Relaxed structures: SiO2

One point defect at a time was put into SiO2: O vacancy (site 1 of 5); O interstitial; Ar interstitial. The perfect cell has 24 atoms. Its lattice was held, and the atoms relaxed.

A neutral O vacancy (site 1 of 5) in SiO2 (Cmc21), 24-atom cell, relaxed in HSE06:
23
Lattice="4.3208 -5.1442 0 4.3208 5.1442 0 0 0 8.8471" pbc="T T T"
O 2.341 0.117 0.54
O 6.3 0.117 0.54
O 2.54 2.714 0.946
O 6.102 2.714 0.946
Si 2.761 1.255 1.597
Si 5.881 1.255 1.597
O 4.321 1.075 1.999
O 1.816 1.106 2.891
O 6.825 1.106 2.891
Si 1.199 1.174 4.387
Si 7.443 1.174 4.387
O 2.674 -2.543 5.025
O 5.967 -2.543 5.025
O 1.855 -0.034 5.248
O 6.786 -0.034 5.248
Si 2.772 -1.191 5.898
Si 5.869 -1.191 5.898
O 4.321 -0.709 5.969
O 2.216 -1.522 7.373
O 6.425 -1.522 7.373
O 4.321 4.293 8.649
Si 1.576 -1.173 8.806
Si 7.066 -1.173 8.806

A neutral O vacancy (site 1 of 5) in SiO2 (Cmc21), 24-atom cell, relaxed in PBEsol:
23
Lattice="4.2646 -5.1773 0 4.2646 5.1773 0 0 0 8.8433" pbc="T T T"
O 2.352 0.131 0.493
O 6.178 0.131 0.493
O 2.418 2.743 0.982
O 6.111 2.743 0.982
Si 2.703 1.268 1.591
Si 5.826 1.268 1.591
O 4.265 1.139 2.019
O 1.757 1.04 2.88
O 6.772 1.04 2.88
Si 1.185 1.21 4.394
Si 7.344 1.21 4.394
O 2.562 -2.521 4.955
O 5.967 -2.521 4.955
O 1.799 0.008 5.308
O 6.73 0.008 5.308
Si 2.71 -1.199 5.886
Si 5.82 -1.199 5.886
O 4.265 -0.726 5.938
O 2.188 -1.588 7.367
O 6.341 -1.588 7.367
O 4.265 4.291 8.696
Si 1.586 -1.195 8.814
Si 6.943 -1.195 8.814

A neutral O vacancy (site 1 of 5) in SiO2 (Cmc21), 24-atom cell, relaxed in r2SCAN:
23
Lattice="4.2401 -5.1523 0 4.2401 5.1523 0 0 0 8.7936" pbc="T T T"
O 2.342 0.129 0.482
O 6.138 0.129 0.482
O 2.399 2.729 0.985
O 6.081 2.729 0.985
Si 2.685 1.257 1.582
Si 5.796 1.257 1.582
O 4.24 1.135 2.007
O 1.747 1.015 2.866
O 6.733 1.015 2.866
Si 1.181 1.213 4.37
Si 7.299 1.213 4.37
O 2.539 -2.489 4.903
O 5.941 -2.489 4.903
O 1.791 0.031 5.3
O 6.689 0.031 5.3
Si 2.689 -1.188 5.852
Si 5.791 -1.188 5.852
O 4.24 -0.731 5.908
O 2.172 -1.595 7.322
O 6.308 -1.595 7.322
O 4.24 4.259 8.654
Si 1.581 -1.195 8.765
Si 6.9 -1.195 8.765

A neutral O interstitial in SiO2 (Cmc21), 24-atom cell, relaxed in HSE06:
25
Lattice="4.3208 -5.1442 0 4.3208 5.1442 0 0 0 8.8471" pbc="T T T"
O 2.376 -2.575 0.555
O 6.416 -2.571 0.558
O 7.148 0 0.891
O 1.898 -0.024 0.963
O 4.789 0.742 1.265
Si 6.352 1.27 1.449
Si 2.344 1.372 1.605
O 3.899 1.381 2.184
O 6.747 1.591 2.965
O 1.532 1.654 2.956
Si 1.462 1.262 4.519
Si 6.992 1.266 4.523
O 2.288 -0.078 4.837
O 4.229 -4.108 4.857
O 6.221 -0.085 4.89
O 2.078 2.467 5.401
O 6.449 2.508 5.403
Si 2.703 -1.211 5.904
Si 5.876 -1.248 5.937
O 4.287 -1.306 6.055
O 6.546 -0.927 7.361
O 2.144 -0.836 7.357
O 4.417 3.482 8.66
Si 1.641 -1.262 8.815
Si 7.188 -1.294 8.785

A neutral O interstitial in SiO2 (Cmc21), 24-atom cell, relaxed in PBEsol:
25
Lattice="4.2646 -5.1773 0 4.2646 5.1773 0 0 0 8.8433" pbc="T T T"
O 2.426 -2.579 0.544
O 6.254 -2.573 0.546
O 7.085 0.003 0.888
O 1.866 -0.021 0.966
O 4.734 0.764 1.254
Si 6.303 1.297 1.44
Si 2.283 1.399 1.596
O 3.842 1.441 2.186
O 6.699 1.624 2.964
O 1.46 1.674 2.955
Si 1.456 1.271 4.526
Si 6.883 1.278 4.534
O 2.287 -0.087 4.807
O 4.171 -4.132 4.929
O 6.1 -0.091 4.857
O 2.121 2.48 5.386
O 6.292 2.519 5.403
Si 5.818 -1.272 5.919
Si 2.644 -1.235 5.892
O 4.229 -1.394 6.067
O 6.494 -0.911 7.34
O 2.082 -0.814 7.342
O 4.363 3.427 8.701
Si 1.635 -1.277 8.818
Si 7.085 -1.31 8.788

A neutral O interstitial in SiO2 (Cmc21), 24-atom cell, relaxed in r2SCAN:
25
Lattice="4.2401 -5.1523 0 4.2401 5.1523 0 0 0 8.7936" pbc="T T T"
O 2.418 -2.571 0.53
O 6.224 -2.563 0.538
O 7.052 -0.003 0.894
O 1.862 -0.026 0.972
O 4.71 0.769 1.237
Si 6.276 1.291 1.43
Si 2.265 1.395 1.59
O 3.82 1.449 2.174
O 6.655 1.621 2.949
O 1.444 1.67 2.94
Si 1.443 1.26 4.503
Si 6.834 1.268 4.51
O 2.271 -0.094 4.77
O 6.059 -0.098 4.822
O 4.141 -4.117 4.904
O 2.104 2.46 5.364
O 6.252 2.501 5.384
Si 5.784 -1.268 5.887
Si 2.626 -1.23 5.859
O 4.202 -1.393 6.033
O 6.459 -0.898 7.298
O 2.072 -0.795 7.3
O 4.344 3.414 8.646
Si 7.049 -1.303 8.736
Si 1.633 -1.268 8.768

A neutral Ar interstitial in SiO2 (Cmc21), 24-atom cell, relaxed in HSE06:
25
Lattice="4.3208 -5.1442 0 4.3208 5.1442 0 0 0 8.8471" pbc="T T T"
O 4.321 4.41 0.197
O 2.43 0.231 0.437
O 6.212 0.231 0.437
O 1.998 -2.324 0.881
O 6.643 -2.324 0.881
Si 2.749 1.397 1.502
Si 5.893 1.397 1.502
O 4.321 1.428 1.83
Ar 4.321 -1.467 2.755
O 1.915 1.128 2.845
O 6.726 1.128 2.845
Si 1.563 1.045 4.41
Si 7.078 1.045 4.41
O 4.321 -4.457 4.582
O 2.412 -2.704 5.127
O 6.229 -2.704 5.127
O 2.46 -0.096 5.086
O 6.182 -0.096 5.086
Si 2.766 -1.39 5.981
Si 5.876 -1.39 5.981
O 4.321 -1.396 6.408
O 1.846 -1.372 7.295
O 6.796 -1.372 7.295
Si 1.566 -1.051 8.842
Si 7.076 -1.051 8.842

A neutral Ar interstitial in SiO2 (Cmc21), 24-atom cell, relaxed in PBEsol:
25
Lattice="4.2646 -5.1773 0 4.2646 5.1773 0 0 0 8.8433" pbc="T T T"
Si 1.562 -1.083 0.001
Si 6.967 -1.083 0.001
O 4.265 4.409 0.288
O 2.453 0.199 0.427
O 6.076 0.199 0.427
O 2.044 -2.378 0.847
O 6.485 -2.378 0.847
Si 2.695 1.393 1.495
Si 5.834 1.393 1.495
O 4.265 1.489 1.87
Ar 4.265 -1.443 2.786
O 1.83 1.1 2.824
O 6.699 1.1 2.824
Si 1.562 1.079 4.417
Si 6.968 1.079 4.417
O 4.265 -4.439 4.687
O 2.3 -2.671 5.061
O 6.229 -2.671 5.061
O 2.486 -0.051 5.098
O 6.043 -0.051 5.098
Si 2.711 -1.393 5.962
Si 5.818 -1.393 5.962
O 4.265 -1.486 6.418
O 1.766 -1.373 7.27
O 6.763 -1.373 7.27

A neutral Ar interstitial in SiO2 (Cmc21), 24-atom cell, relaxed in r2SCAN:
25
Lattice="4.2401 -5.1523 0 4.2401 5.1523 0 0 0 8.7936" pbc="T T T"
Si 1.555 -1.076 0.002
Si 6.925 -1.076 0.002
O 4.24 4.388 0.293
O 2.444 0.202 0.414
O 6.036 0.202 0.414
O 2.033 -2.363 0.849
O 6.447 -2.363 0.849
Si 2.678 1.385 1.485
Si 5.802 1.385 1.485
O 4.24 1.488 1.858
Ar 4.24 -1.428 2.767
O 1.819 1.074 2.805
O 6.661 1.074 2.805
Si 1.556 1.073 4.393
Si 6.924 1.073 4.393
O 4.24 -4.411 4.669
O 2.29 -2.646 5.011
O 6.19 -2.646 5.011
O 2.477 -0.039 5.089
O 6.003 -0.039 5.089
Si 2.693 -1.388 5.93
Si 5.787 -1.388 5.93
O 4.24 -1.494 6.383
O 1.75 -1.379 7.23
O 6.73 -1.379 7.23
